Relaxed structures: AlCu

A uniaxial stress strained AlCu along [001]. Positive strain is tensile. The atoms and the rest of the lattice relaxed, so that the only stress is the imposed one.

AlCu (C2/m), -1.2% uniaxial strain along [001], relaxed in LDA:
{"group": "C2/m", "cell": {"a": 11.808, "b": 4.026, "c": 6.686, "beta": 124.44}, "sites": [["Al", "2d", 0, 0.5, 0.5], ["Al", "4i", 0.1234, 0.5, 0.0088], ["Al", "4i", 0.1553, 0, 0.4592], ["Cu", "2a", 0, 0, 0], ["Cu", "4i", 0.1085, 0, 0.7715], ["Cu", "4i", 0.2411, 0.5, 0.7613]]}

AlCu (C2/m), +1.2% uniaxial strain along [001], relaxed in LDA:
{"group": "C2/m", "cell": {"a": 11.839, "b": 4.005, "c": 6.848, "beta": 125.23}, "sites": [["Al", "2d", 0, 0.5, 0.5], ["Al", "4i", 0.1219, 0.5, 0.0031], ["Al", "4i", 0.1545, 0, 0.4595], ["Cu", "2a", 0, 0, 0], ["Cu", "4i", 0.1108, 0, 0.7745], ["Cu", "4i", 0.2425, 0.5, 0.7592]]}

AlCu (C2/m), +2.4% uniaxial strain along [001], relaxed in LDA:
{"group": "C2/m", "cell": {"a": 11.864, "b": 3.99, "c": 6.93, "beta": 125.56}, "sites": [["Al", "2d", 0, 0.5, 0.5], ["Al", "4i", 0.1215, 0.5, 0.001], ["Al", "4i", 0.154, 0, 0.4593], ["Cu", "2a", 0, 0, 0], ["Cu", "4i", 0.1116, 0, 0.7755], ["Cu", "4i", 0.243, 0.5, 0.7581]]}

AlCu (C2/m), +2.4% uniaxial strain along [001], other dimensions held, relaxed in LDA:
{"group": "C2/m", "cell": {"a": 11.912, "b": 4.017, "c": 6.93, "beta": 125.5}, "sites": [["Al", "2d", 0, 0.5, 0.5], ["Al", "4i", 0.1217, 0.5, 0.0017], ["Al", "4i", 0.1541, 0, 0.4596], ["Cu", "2a", 0, 0, 0], ["Cu", "4i", 0.1114, 0, 0.7753], ["Cu", "4i", 0.2429, 0.5, 0.7583]]}
